Relaxed structures from a DFT study of Pt on Si's site in SiC (F-43m)

They can include metastable forms and reference structures, such as a clean host or a free molecule. Learned potentials proposed many of the starting structures, and made any amorphous part.

A periodic cell (C72PtSi71, charge +2), relaxed in r2SCAN:
144
Lattice="-8.7134 -6.535 6.535 -8.7134 -6.535 -6.535 8.7134 -6.535 6.535" pbc="T T T"
Si -6.498 -6.567 -4.32
C -7.623 -7.625 -3.261
C -5.438 -5.44 -3.259
Si -10.891 -8.714 -2.173
Si -6.532 -8.72 -2.168
Si -4.35 -6.541 -2.171
C -11.981 -9.802 -1.09
C -7.625 -9.804 -1.089
C -3.275 -9.794 -1.095
C -9.802 -7.624 -1.091
C -5.448 -7.623 -1.089
C -3.267 -5.446 -1.088
Pt 0.002 -13.067 0
Si -10.891 -10.893 -0.002
Si -6.538 -10.893 0
Si -2.216 -10.855 0.032
Si -8.714 -8.716 -0.001
Si -4.365 -8.706 0.006
Si 0 -8.705 0
Si -6.539 -6.535 0
Si -2.177 -6.536 0
Si -4.364 -4.365 -0.005
Si 0 -4.366 0
Si -2.215 -2.215 -0.031
C -11.984 -11.981 1.088
C -7.624 -11.983 1.086
C -3.276 -11.978 1.091
C -9.804 -9.804 1.087
C -5.449 -9.802 1.089
C -1.091 -9.797 1.091
C -7.627 -7.625 1.09
C -3.268 -7.625 1.088
C 1.088 -7.625 1.089
C -5.448 -5.448 1.089
C -1.088 -5.446 1.089
C -3.275 -3.277 1.095
C 1.09 -3.273 1.091
C 1.159 -11.914 1.157
C -1.156 -1.153 1.153
Si -10.891 -13.071 2.176
Si -6.538 -13.07 2.176
Si -2.216 -13.038 2.213
Si -13.065 -10.892 2.178
Si -8.719 -10.902 2.168
Si -4.369 -10.885 2.185
Si -0.03 -10.856 2.215
Si -10.898 -8.721 2.167
Si -6.539 -8.714 2.172
Si -2.183 -8.704 2.185
Si 2.176 -8.707 2.179
Si -8.715 -6.535 2.17
Si -4.351 -6.53 2.171
Si 0 -6.536 2.181
Si -2.177 -4.364 2.179
Si 2.183 -4.367 2.186
Si 0.029 -2.215 2.216
C -11.981 -14.159 3.268
C -7.625 -14.158 3.265
C -3.275 -14.164 3.275
C -9.804 -11.982 3.265
C -5.448 -11.982 3.268
C -1.093 -11.979 3.273
C -11.982 -9.803 3.267
C -7.621 -9.812 3.259
C -3.269 -9.802 3.267
C 1.093 -9.795 3.275
C -9.806 -7.626 3.261
C -5.44 -7.63 3.259
C -1.09 -7.624 3.269
C 3.266 -7.624 3.266
C -3.267 -5.447 3.266
C 1.089 -5.447 3.269
C -1.094 -3.276 3.276
C 3.267 -3.267 3.268
Si -6.531 -15.238 4.349
Si -10.897 -10.902 4.35
Si -8.745 -8.75 4.319
Si -6.501 -6.504 4.321
Si -4.346 -4.35 4.349
Si -10.891 -15.242 4.356
Si -8.715 -13.07 4.353
Si -4.364 -13.064 4.363
Si -0.002 -13.069 4.365
Si -6.538 -10.898 4.355
Si -2.185 -10.884 4.367
Si 2.176 -10.892 4.364
Si -4.353 -8.713 4.357
Si -0.005 -8.705 4.366
Si 4.346 -8.72 4.35
Si -2.177 -6.535 4.357
Si 2.176 -6.536 4.358
Si 0.003 -4.367 4.366
Si 4.351 -4.357 4.357
C -7.623 -16.331 5.443
C -9.802 -14.16 5.446
C -5.447 -14.159 5.446
C -7.626 -11.981 5.445
C -3.268 -11.982 5.446
C 1.087 -11.981 5.445
C -9.804 -9.809 5.444
C -5.439 -9.812 5.439
C -1.091 -9.802 5.447
C 3.267 -9.803 5.446
C -7.558 -7.691 5.38
C -3.27 -7.625 5.445
C 1.091 -7.623 5.447
C 5.439 -7.627 5.444
C -5.44 -5.444 5.442
C -1.092 -5.448 5.447
C 3.268 -5.446 5.445
Si -6.499 -17.391 6.502
Si -4.35 -15.241 6.528
Si -6.538 -13.07 6.535
Si -2.177 -13.07 6.534
Si -4.351 -10.899 6.54
Si -0.001 -10.889 6.535
Si -2.178 -8.712 6.535
Si 2.176 -8.712 6.534
Si -4.348 -6.535 6.534
Si -0.001 -6.536 6.534
Si 4.346 -6.535 6.534
Si -6.5 -8.75 6.565
C -5.439 -16.329 7.629
C -3.268 -14.158 7.623
C -5.447 -11.981 7.623
C -1.089 -11.98 7.624
C -3.267 -9.803 7.623
C 1.089 -9.801 7.623
C -5.44 -7.627 7.625
C -1.092 -7.623 7.622
C 3.269 -7.624 7.624
Si -4.365 -13.076 8.706
Si -2.177 -10.891 8.707
Si 2.183 -10.885 8.703
Si -4.347 -8.72 8.719
Si 0.003 -8.704 8.703
Si 4.351 -8.713 8.712
C -3.275 -11.975 9.794
C 1.09 -11.979 9.797
C -1.094 -9.794 9.794
C 3.267 -9.802 9.802
Si -2.216 -13.102 10.855
Si 0.029 -10.854 10.855
C -1.158 -11.915 11.915

A periodic cell (C72PtSi71, charge -1, atomic moments summing to 1.8 μB), relaxed in r2SCAN:
144
Lattice="-8.7134 -6.535 6.535 -8.7134 -6.535 -6.535 8.7134 -6.535 6.535" pbc="T T T"
Si -6.525 -6.531 -4.345
C -7.625 -7.624 -3.264
C -5.427 -5.442 -3.247
Si -10.893 -8.716 -2.176
Si -6.539 -8.71 -2.179
Si -8.714 -6.535 -2.181
Si -4.35 -6.531 -2.171
C -11.983 -9.804 -1.087
C -7.623 -9.806 -1.088
C -3.288 -9.78 -1.093
C -9.8 -7.627 -1.088
C -5.452 -7.617 -1.09
C -3.263 -5.446 -1.084
Si -10.895 -10.893 0.002
Si -6.532 -10.893 -0.001
Si -2.191 -10.878 -0.005
Si -8.714 -8.717 0.001
Si -4.364 -8.704 -0.004
Si -0.001 -8.715 -0.001
Si -6.542 -6.534 -0.001
Si -2.172 -6.534 -0.002
Si -4.365 -4.365 0.002
Si 0 -4.354 -0.001
Si -2.191 -2.192 0.002
Pt -0.002 -0.001 -0.002
C -11.985 -11.981 1.09
C -7.622 -11.987 1.082
C -3.269 -11.98 1.088
C -9.804 -9.807 1.088
C -5.443 -9.803 1.085
C -1.091 -9.798 1.088
C -7.627 -7.626 1.088
C -3.262 -7.622 1.081
C 1.085 -7.623 1.092
C -5.453 -5.451 1.087
C -1.088 -5.445 1.091
C -3.288 -3.289 1.091
C 1.088 -3.271 1.089
C 1.2 -11.868 1.202
C -1.202 -1.202 1.203
Si -10.895 -13.069 2.176
Si -6.532 -13.071 2.176
Si -2.191 -13.073 2.191
Si -13.069 -10.887 2.182
Si -8.711 -10.902 2.169
Si -4.354 -10.895 2.174
Si 0.001 -10.878 2.19
Si -10.889 -8.71 2.178
Si -6.535 -8.717 2.175
Si -2.177 -8.713 2.174
Si 2.178 -8.71 2.181
Si -8.714 -6.535 2.18
Si -4.35 -6.537 2.168
Si -0.001 -6.534 2.181
Si -2.18 -4.358 2.182
Si 2.174 -4.356 2.175
Si -0.003 -2.19 2.19
C -7.624 -9.824 3.246
C -5.426 -7.627 3.244
C -11.984 -14.156 3.265
C -7.623 -14.158 3.263
C -3.288 -14.163 3.289
C -9.804 -11.983 3.263
C -5.443 -11.984 3.266
C -1.09 -11.981 3.272
C -11.977 -9.799 3.27
C -3.264 -9.806 3.263
C 1.087 -9.78 3.288
C -9.803 -7.623 3.262
C -1.092 -7.622 3.27
C 3.268 -7.621 3.268
C -3.271 -5.448 3.268
C 1.089 -5.447 3.271
C -1.089 -3.289 3.288
C 3.262 -3.264 3.264
Si -8.712 -8.726 4.343
Si -6.524 -6.537 4.342
Si -10.892 -15.245 4.352
Si -6.539 -15.249 4.359
Si -8.713 -13.07 4.353
Si -4.365 -13.074 4.365
Si -10.889 -10.892 4.358
Si -6.535 -10.895 4.352
Si -2.177 -10.895 4.356
Si 2.179 -10.887 4.357
Si -4.357 -8.718 4.351
Si 0.001 -8.703 4.365
Si 4.359 -8.709 4.359
Si -2.183 -6.536 4.358
Si 2.18 -6.532 4.357
Si -4.36 -4.359 4.36
Si -0.004 -4.365 4.366
Si 4.355 -4.351 4.351
C -7.512 -7.737 5.33
C -7.626 -16.333 5.444
C -9.801 -14.158 5.442
C -7.627 -11.982 5.443
C -3.262 -11.988 5.447
C 1.086 -11.977 5.445
C -9.803 -9.807 5.444
C -5.427 -9.825 5.442
C -1.092 -9.798 5.446
C 3.269 -9.8 5.447
C -3.273 -7.625 5.444
C 5.444 -7.624 5.444
C -5.444 -5.445 5.445
C 3.271 -5.445 5.444
C -5.452 -14.159 5.452
C 1.09 -7.617 5.451
C -1.092 -5.452 5.452
Si -6.524 -17.412 6.537
Si -4.349 -15.24 6.538
Si -6.542 -13.071 6.535
Si -2.172 -13.07 6.535
Si -4.351 -10.902 6.532
Si -0.001 -10.888 6.533
Si -6.524 -8.727 6.53
Si -2.182 -8.712 6.533
Si 2.18 -8.711 6.535
Si -4.363 -6.535 6.535
Si -0.001 -6.535 6.535
Si 4.362 -6.535 6.534
C -5.427 -16.315 7.627
C -3.262 -14.153 7.623
C -5.453 -11.982 7.618
C -1.087 -11.978 7.622
C -3.271 -9.801 7.62
C 1.089 -9.798 7.621
C -5.446 -7.624 7.623
C -1.092 -7.619 7.617
C 3.271 -7.625 7.623
Si -4.365 -13.067 8.704
Si -2.18 -10.888 8.71
Si 2.174 -10.894 8.713
Si -4.361 -8.71 8.709
Si -0.003 -8.704 8.703
Si 4.355 -8.717 8.717
C -3.288 -11.978 9.78
C 1.088 -11.98 9.797
C -1.089 -9.781 9.78
C 3.263 -9.806 9.805
Si -2.19 -13.066 10.878
Si -0.003 -10.879 10.879
C -1.201 -11.868 11.867

A periodic cell (C72PtSi71, charge +1, atomic moments summing to 0.6 μB), relaxed in r2SCAN:
144
Lattice="-8.7134 -6.535 6.535 -8.7134 -6.535 -6.535 8.7134 -6.535 6.535" pbc="T T T"
C -9.93 -7.685 -5.378
Si -6.488 -6.56 -4.334
C -7.622 -7.622 -3.272
C -5.429 -5.443 -3.256
Si -10.892 -8.707 -2.175
Si -6.534 -8.716 -2.174
Si -8.714 -6.535 -2.178
Si -4.347 -6.541 -2.17
C -11.974 -9.799 -1.091
C -7.626 -9.801 -1.089
C -3.285 -9.789 -1.091
C -9.799 -7.623 -1.092
C -5.45 -7.621 -1.089
C -3.264 -5.446 -1.088
Si -10.889 -10.891 -0.001
Si -6.539 -10.89 0.001
Si -2.226 -10.868 0.024
Si -8.714 -8.713 0
Si -4.366 -8.703 0.005
Si 0 -8.712 -0.001
Si -6.541 -6.535 -0.001
Si -2.173 -6.534 -0.002
Si -4.368 -4.366 -0.007
Si 0 -4.357 0
Si -2.228 -2.203 -0.022
C -11.975 -11.982 1.089
C -7.625 -11.981 1.089
C -3.295 -11.975 1.095
C 1.205 -11.92 1.146
C -9.801 -9.802 1.088
C -5.452 -9.798 1.09
C -1.093 -9.805 1.087
C -7.627 -7.623 1.091
C -3.262 -7.622 1.084
C 1.085 -7.627 1.089
C -5.451 -5.449 1.086
C -1.086 -5.443 1.087
C -3.287 -3.282 1.092
C 1.092 -3.262 1.086
Si -4.366 -15.247 2.179
Si -10.888 -13.072 2.179
Si -6.538 -13.069 2.179
Si -2.229 -13.048 2.205
Si -13.061 -10.893 2.176
Si -8.716 -10.896 2.175
Si -4.374 -10.884 2.186
Si -0.014 -10.879 2.19
Si -10.893 -8.717 2.173
Si -6.535 -8.707 2.175
Si -2.181 -8.708 2.181
Si 2.177 -8.711 2.172
Si -8.713 -6.535 2.178
Si -4.346 -6.529 2.167
Si -0.001 -6.534 2.178
Si -2.179 -4.359 2.172
Si 2.179 -4.361 2.181
Si 0.009 -2.192 2.193
C -5.425 -7.625 3.25
C -11.974 -14.162 3.271
C -7.625 -14.159 3.268
C -3.289 -14.161 3.284
C -9.801 -11.982 3.268
C -5.452 -11.98 3.272
C -1.093 -11.983 3.264
C -11.981 -9.802 3.267
C -7.617 -9.806 3.264
C -3.266 -9.803 3.266
C 1.093 -9.801 3.269
C -9.805 -7.623 3.271
C -1.089 -7.623 3.266
C 3.26 -7.626 3.263
C -3.261 -5.444 3.262
C 1.087 -5.445 3.267
C -1.096 -3.27 3.27
C 3.266 -3.267 3.267
Si -8.722 -8.728 4.341
Si 4.339 -8.722 4.348
Si -6.485 -6.513 4.33
Si -4.34 -4.348 4.348
Si -10.891 -15.246 4.362
Si -6.534 -15.243 4.354
Si -8.713 -13.07 4.357
Si -4.368 -13.065 4.368
Si -10.893 -10.896 4.353
Si -6.535 -10.896 4.362
Si -2.181 -10.889 4.362
Si 2.176 -10.897 4.358
Si -4.348 -8.713 4.356
Si -0.004 -8.71 4.36
Si -2.176 -6.534 4.356
Si 2.175 -6.535 4.356
Si 0.002 -4.359 4.361
Si 4.348 -4.357 4.358
C -9.919 -18.454 5.389
C -7.621 -16.341 5.447
C -9.799 -14.161 5.447
C -5.451 -14.158 5.45
C -7.627 -11.979 5.448
C -3.263 -11.984 5.448
C 1.085 -11.982 5.442
C -9.805 -9.797 5.448
C -5.426 -9.819 5.443
C -1.089 -9.803 5.446
C 3.26 -9.806 5.443
C -7.496 -7.687 5.377
C -3.263 -7.625 5.445
C 1.087 -7.625 5.445
C 5.418 -7.63 5.44
C -5.419 -5.441 5.439
C -1.088 -5.446 5.445
C 3.262 -5.445 5.445
Si -6.487 -17.403 6.509
Si -4.347 -15.239 6.529
Si -6.541 -13.071 6.536
Si -2.173 -13.071 6.535
Si -4.347 -10.902 6.541
Si 0 -10.892 6.535
Si -2.176 -8.715 6.536
Si 2.175 -8.714 6.534
Pt -8.713 -6.545 6.534
Si -4.34 -6.535 6.535
Si 0 -6.535 6.535
Si 4.34 -6.535 6.535
Si -6.486 -8.739 6.555
C -5.428 -16.324 7.626
C -3.263 -14.157 7.623
C -5.451 -11.982 7.622
C -1.086 -11.982 7.627
C -3.261 -9.807 7.626
C 1.088 -9.803 7.623
C -5.42 -7.631 7.629
C -1.088 -7.626 7.624
C 3.262 -7.624 7.624
Si -4.367 -13.077 8.704
Si -2.177 -10.898 8.711
Si 2.18 -10.889 8.708
Si -4.34 -8.722 8.722
Si 0.003 -8.71 8.71
C -3.284 -11.979 9.79
C 1.093 -11.983 9.805
C -1.094 -9.801 9.801
C 3.266 -9.803 9.803
Si -2.226 -13.095 10.868
Si 0.013 -10.879 10.878

A periodic cell (C36PtSi35, charge +2), relaxed in HSE06:
72
Lattice="0 -4.3567 8.7134 8.7134 0 4.3567 -4.3567 8.7134 0" pbc="T T T"
C -1.096 3.265 1.085
C 1.15 1.152 1.15
Si 2.21 -0.036 2.21
Si -0.036 2.208 2.21
Si -2.186 4.348 2.186
Si -0.006 6.516 2.172
C 1.085 -1.096 3.267
C -1.1 1.086 3.266
C 3.267 1.092 3.268
C 1.091 3.268 3.271
C -1.095 5.437 3.263
C 3.259 5.432 3.261
C 1.076 7.615 3.26
Si 2.137 6.492 4.315
Si -0.002 0.002 4.353
Si 4.348 -0.006 4.356
Si 2.174 2.175 4.36
Si 6.49 2.21 4.384
Si 4.344 4.349 4.356
Si -0.008 4.351 4.35
Si -2.173 6.53 4.352
C 3.264 -1.094 5.439
C 1.083 1.084 5.437
C 5.432 1.087 5.442
C -1.091 3.251 5.432
C 3.262 3.265 5.442
C -3.274 5.439 5.433
C 1.083 5.438 5.445
C 5.441 5.432 5.444
C 3.208 7.564 5.494
Si 0.026 -2.147 6.49
Si 2.178 0.003 6.522
Si 0.001 2.172 6.527
Si 4.339 2.179 6.535
Si 2.171 4.345 6.529
Si -2.152 4.381 6.493
Si -0.005 6.535 6.522
Si 6.492 0.028 6.562
Si 4.385 6.493 6.567
C 1.085 -1.091 7.614
C 5.431 -1.103 7.622
C -1.09 1.077 7.61
C 3.26 1.082 7.617
C -3.22 3.204 7.565
C 1.079 3.26 7.617
C 5.436 3.259 7.621
C -1.092 5.441 7.614
C 3.253 5.434 7.624
Si 6.526 -2.185 8.707
Si 2.208 -2.149 8.676
Si -0.001 -0.005 8.709
Si 4.345 -0.003 8.703
Si -2.149 2.134 8.741
Si 2.164 2.165 8.696
Si 6.522 2.178 8.71
Si -0.005 4.345 8.7
Si 4.35 4.344 8.706
C 5.43 -3.268 9.791
C 3.269 -1.088 9.803
C 7.609 -1.088 9.787
C 1.083 1.079 9.796
C 5.441 1.081 9.795
C -1.092 3.258 9.798
C 3.256 3.256 9.79
Si 2.135 4.316 10.849
Si 4.35 -2.182 10.887
Si 2.166 -0.011 10.881
Si 6.528 -0.003 10.885
Si 4.312 2.134 10.85
C 7.554 -3.213 11.912
C 5.434 -1.086 11.969
Pt 8.71 -4.353 13.065

A periodic cell (C36PtSi35, charge +1, net moment 1 μB), relaxed in HSE06:
72
Lattice="0 -4.3567 8.7134 8.7134 0 4.3567 -4.3567 8.7134 0" pbc="T T T"
C 1.185 1.147 1.141
C -1.095 3.264 1.092
Si 2.218 -0.027 2.202
Si -0.019 2.19 2.195
Si -2.186 4.355 2.186
Si 2.178 4.355 2.178
Si -0.002 6.519 2.18
C 1.089 -1.091 3.266
C -1.096 1.086 3.268
C 3.275 1.093 3.277
C 1.095 3.268 3.268
C -1.095 5.44 3.268
C 3.263 5.452 3.271
C 1.07 7.617 3.268
Si 0 4.35 4.348
Si 2.135 6.51 4.338
Si 0 0.002 4.356
Si 4.35 -0.003 4.367
Si -2.18 2.183 4.358
Si 2.177 2.179 4.361
Si 6.489 2.203 4.388
Si 4.346 4.365 4.363
Si -2.177 6.531 4.358
Pt 4.359 8.701 4.358
C 3.264 -1.094 5.447
C 1.09 1.084 5.442
C -1.074 3.258 5.429
C 3.261 3.272 5.447
C -3.268 5.44 5.446
C 1.08 5.434 5.447
C 5.444 5.45 5.446
C 5.422 1.094 5.456
C 3.152 7.579 5.513
Si 0.017 -2.167 6.52
Si 4.362 -2.174 6.532
Si 2.179 0 6.533
Si 0.006 2.173 6.532
Si 4.338 2.185 6.543
Si -2.137 4.371 6.504
Si 2.172 4.351 6.536
Si 6.488 0.023 6.564
Si 4.364 6.518 6.557
C 1.094 -1.099 7.625
C 5.427 -1.09 7.642
C -1.073 1.069 7.621
C 3.26 1.087 7.628
C -3.153 3.213 7.556
C 1.087 3.261 7.625
C 5.438 3.265 7.628
C -1.073 5.444 7.616
C 3.256 5.44 7.631
Si 2.219 -2.161 8.688
Si 6.528 -2.177 8.716
Si 0.007 -0.013 8.717
Si 4.349 0.004 8.718
Si -2.138 2.149 8.73
Si 2.172 2.171 8.713
Si 0.002 4.35 8.707
Si 4.354 4.352 8.718
C 5.433 -3.264 9.798
C 3.275 -1.08 9.81
C 7.619 -1.088 9.799
C 1.088 1.08 9.805
C 5.45 1.087 9.804
C -1.076 3.257 9.803
C 3.261 3.265 9.806
Si 4.355 -2.174 10.896
Si 6.535 -0.001 10.897
Si 4.343 2.16 10.874
Si 2.137 4.33 10.872
C 7.522 -3.211 11.937
C 5.431 -1.074 11.983

A periodic cell (C36PtSi35, net moment 2 μB), relaxed in HSE06:
72
Lattice="0 -4.3567 8.7134 8.7134 0 4.3567 -4.3567 8.7134 0" pbc="T T T"
C 1.196 1.192 1.132
C -1.093 3.279 1.09
Si 2.2 -0.013 2.176
Si -0.007 2.197 2.175
Si -2.182 4.357 2.186
Si 0 6.526 2.181
C 1.088 -1.088 3.258
C -1.088 1.093 3.252
C 3.272 1.09 3.271
C 1.091 3.273 3.271
C -1.092 5.442 3.272
C 3.257 5.437 3.268
C 1.077 7.62 3.27
Si 0 0.008 4.343
Si 2.147 6.505 4.345
Si 4.355 0.002 4.361
Si -2.178 2.179 4.353
Si 2.178 2.18 4.355
Si 6.501 2.213 4.375
Si -0.004 4.346 4.356
Si 4.344 4.363 4.361
Si -2.181 6.535 4.356
C 3.267 -1.09 5.445
C 1.09 1.09 5.44
C 5.431 1.095 5.449
C -1.086 3.259 5.436
C 3.26 3.268 5.448
C 1.071 5.425 5.442
C 5.447 5.434 5.449
C -3.269 5.445 5.454
C 3.16 7.518 5.508
Si 0.007 -2.156 6.532
Si 2.185 0.009 6.53
Si 6.519 0.006 6.532
Si 0.003 2.176 6.534
Si 4.351 2.185 6.54
Si -2.161 4.36 6.533
Si 2.176 4.357 6.537
Si 0.009 6.537 6.529
Si 4.359 6.515 6.539
C 1.104 -1.081 7.619
C 5.438 -1.088 7.631
C -1.066 1.067 7.624
C 3.267 1.095 7.629
C -3.157 3.167 7.574
C 1.091 3.265 7.626
C 5.442 3.268 7.631
C -1.075 5.447 7.616
C 3.267 5.434 7.639
Pt 0.003 -4.352 8.713
Si 2.215 -2.153 8.69
Si 6.537 -2.175 8.714
Si 0.014 -0.007 8.714
Si 4.364 0.007 8.711
Si -2.147 2.144 8.73
Si 2.179 2.181 8.72
Si 0.002 4.357 8.708
Si 4.355 4.354 8.728
C 5.439 -3.264 9.797
C 3.286 -1.069 9.799
C 7.627 -1.075 9.788
C 1.094 1.086 9.805
C 5.453 1.088 9.797
C -1.073 3.258 9.799
C 3.27 3.266 9.821
Si 4.355 -2.171 10.891
Si 2.18 -0.006 10.889
Si 6.537 0.001 10.895
Si 4.351 2.155 10.894
Si 2.158 4.354 10.895
C 7.522 -3.152 11.928
C 5.423 -1.067 11.981

A periodic cell (C36PtSi35, charge -1, net moment 3 μB), relaxed in HSE06:
72
Lattice="0 -4.3567 8.7134 8.7134 0 4.3567 -4.3567 8.7134 0" pbc="T T T"
Pt 0.003 0.005 0.002
C -1.086 3.273 1.09
C 1.199 1.195 1.197
Si 2.192 -0.001 2.187
Si 0.005 2.189 2.186
Si -2.178 4.356 2.178
Si 2.182 4.356 2.18
Si 0 6.535 2.177
C 1.092 -1.088 3.273
C -1.086 1.098 3.268
C 3.287 1.087 3.286
C 1.094 3.285 3.28
C -1.087 5.444 3.267
C 3.26 5.444 3.27
C 1.084 7.622 3.269
Si 0.001 0.01 4.347
Si 4.367 0.002 4.366
Si -2.177 2.178 4.36
Si 2.183 2.182 4.354
Si 6.526 2.191 4.358
Si 0.004 4.355 4.359
Si 4.349 4.367 4.358
Si -2.177 6.534 4.355
Si 2.17 6.529 4.359
C 3.27 -1.092 5.447
C 1.094 1.092 5.444
C -1.078 3.267 5.429
C 3.266 3.27 5.449
C -3.268 5.445 5.439
C 1.075 5.434 5.446
C 5.446 5.441 5.449
C 5.446 1.091 5.453
C 3.165 7.521 5.551
Si -0.001 -2.168 6.523
Si 2.18 0 6.533
Si 6.532 0.002 6.546
Si -0.002 2.177 6.532
Si 4.358 2.181 6.537
Si -2.175 4.354 6.525
Si 2.178 4.36 6.537
Si 0.005 6.534 6.536
Si 4.358 6.526 6.547
C -3.166 3.162 7.519
C 1.099 -1.092 7.62
C 5.43 -1.088 7.635
C -1.072 1.071 7.624
C 3.266 1.091 7.623
C 1.087 3.265 7.621
C 5.447 3.266 7.627
C -1.09 5.444 7.615
C 3.268 5.43 7.643
Si 2.19 -2.175 8.713
Si 6.532 -2.176 8.713
Si 0.009 -0.009 8.71
Si 4.357 0 8.715
Si -2.171 2.167 8.712
Si 2.176 2.178 8.713
Si 4.354 4.349 8.722
Si -0.011 4.357 8.703
C 5.426 -3.27 9.785
C 3.278 -1.072 9.802
C 7.625 -1.071 9.783
C 1.09 1.086 9.802
C 5.444 1.078 9.787
C -1.085 3.263 9.799
C 3.264 3.259 9.804
Si 4.355 -2.174 10.892
Si 6.533 0.002 10.89
Si 4.354 2.165 10.886
Si 2.166 4.358 10.883
C 7.515 -3.161 11.875
C 5.429 -1.071 11.983

A periodic cell (C36PtSi35, charge -2, net moment 2 μB), relaxed in HSE06:
72
Lattice="0 -4.3567 8.7134 8.7134 0 4.3567 -4.3567 8.7134 0" pbc="T T T"
C -1.09 3.268 1.091
C 1.239 1.188 1.186
Si 2.197 0.002 2.175
Si 0.017 2.167 2.163
Si -2.18 4.358 2.176
Si -0.001 6.532 2.18
C 1.093 -1.086 3.267
C -1.085 1.096 3.262
C 3.289 1.088 3.291
C 1.093 3.282 3.271
C -1.092 5.443 3.269
C 3.257 5.455 3.272
C 1.069 7.622 3.268
Si -0.002 0.006 4.345
Si 4.363 0.003 4.369
Si -2.171 2.177 4.36
Si 2.181 2.182 4.351
Si 6.521 2.182 4.355
Si 0.004 4.349 4.353
Si 4.348 4.378 4.356
Si -2.187 6.533 4.358
Si 2.161 6.54 4.361
C 3.267 -1.093 5.449
C 1.093 1.089 5.442
C -1.073 3.269 5.425
C 3.263 3.274 5.448
C -3.269 5.44 5.445
C 1.07 5.427 5.439
C 5.446 5.447 5.449
C 5.434 1.096 5.457
C 3.121 7.527 5.545
Si -0.012 -2.191 6.544
Si 2.173 -0.006 6.536
Si 6.529 0.003 6.534
Si -0.004 2.175 6.533
Si 4.352 2.182 6.536
Si -2.167 4.351 6.537
Si 2.175 4.364 6.534
Si 0.01 6.535 6.537
Si 4.344 6.55 6.526
C -3.12 3.164 7.524
C 1.099 -1.101 7.625
C 5.427 -1.078 7.639
C -1.065 1.062 7.629
C 3.261 1.09 7.624
C 1.091 3.261 7.62
C 5.445 3.264 7.627
C -1.075 5.444 7.613
C 3.271 5.433 7.638
Pt 0.003 -4.354 8.714
Si 2.199 -2.187 8.714
Si 6.53 -2.174 8.709
Si 0.011 -0.017 8.713
Si 4.36 0.005 8.72
Si -2.162 2.176 8.711
Si 2.178 2.177 8.719
Si -0.006 4.357 8.701
Si 4.353 4.351 8.724
C 5.426 -3.27 9.778
C 3.282 -1.064 9.804
C 7.626 -1.077 9.786
C 1.092 1.083 9.805
C 5.447 1.085 9.79
C -1.07 3.26 9.802
C 3.265 3.26 9.809
Si 4.357 -2.174 10.891
Si 2.187 0.003 10.895
Si 6.536 0.003 10.893
Si 4.371 2.186 10.907
Si 2.16 4.36 10.894
C 7.475 -3.167 11.882
C 5.424 -1.061 11.985

A periodic cell (C36PtSi35, charge -4), relaxed in HSE06:
72
Lattice="0 -4.3567 8.7134 8.7134 0 4.3567 -4.3567 8.7134 0" pbc="T T T"
C -1.08 3.284 1.099
C 1.242 1.226 1.237
Si 2.173 0.01 2.168
Si 0.02 2.164 2.161
Si -2.171 4.363 2.175
Si 2.193 4.361 2.19
Si 0.005 6.546 2.185
C 1.102 -1.085 3.285
C -1.077 1.109 3.278
C 3.298 1.085 3.299
C 1.095 3.298 3.286
C -1.083 5.451 3.272
C 3.259 5.453 3.275
C 1.081 7.629 3.275
Si 0.006 0.017 4.348
Si 2.186 2.19 4.348
Si 4.378 0.009 4.376
Si -2.166 2.178 4.375
Si 6.565 2.17 4.353
Si 0.01 4.361 4.367
Si 4.354 4.382 4.359
Si -2.18 6.539 4.364
Si 2.199 6.564 4.375
C 1.1 1.1 5.447
C -1.071 3.284 5.434
C -3.263 5.448 5.439
C 1.074 5.438 5.444
C 3.276 -1.089 5.457
C 5.451 1.098 5.461
C 3.27 3.278 5.456
C 5.45 5.443 5.458
C 3.137 7.497 5.589
Si 4.375 -2.176 6.548
Si 2.179 0.001 6.542
Si 6.569 0.004 6.525
Si -0.008 2.183 6.537
Si 4.368 2.184 6.537
Si 2.184 4.377 6.541
Si 4.351 6.56 6.527
Si -0.006 -2.192 6.555
Si -2.199 4.354 6.562
C -3.13 3.135 7.493
C 1.108 -1.085 7.625
C 5.436 -1.071 7.642
C -1.063 1.07 7.637
C 3.271 1.096 7.627
C 1.092 3.268 7.624
C 5.456 3.267 7.633
C -1.079 5.448 7.62
C 3.283 5.429 7.653
Pt 0.011 -4.33 8.725
Si 2.17 -2.201 8.726
Si 6.539 -2.17 8.718
Si 0.015 -0.007 8.713
Si 4.367 0.002 8.724
Si -2.194 2.199 8.708
Si 2.183 2.183 8.72
Si -0.011 4.365 8.708
Si 4.359 4.351 8.732
C 5.427 -3.273 9.783
C 3.284 -1.061 9.806
C 7.637 -1.062 9.782
C 1.097 1.09 9.81
C 5.442 1.079 9.786
C -1.073 3.264 9.805
C 3.267 3.257 9.805
Si 4.362 -2.171 10.896
Si 6.538 0.006 10.896
Si 4.371 2.193 10.916
Si 2.194 4.372 10.912
C 7.484 -3.127 11.843
C 5.43 -1.059 11.994
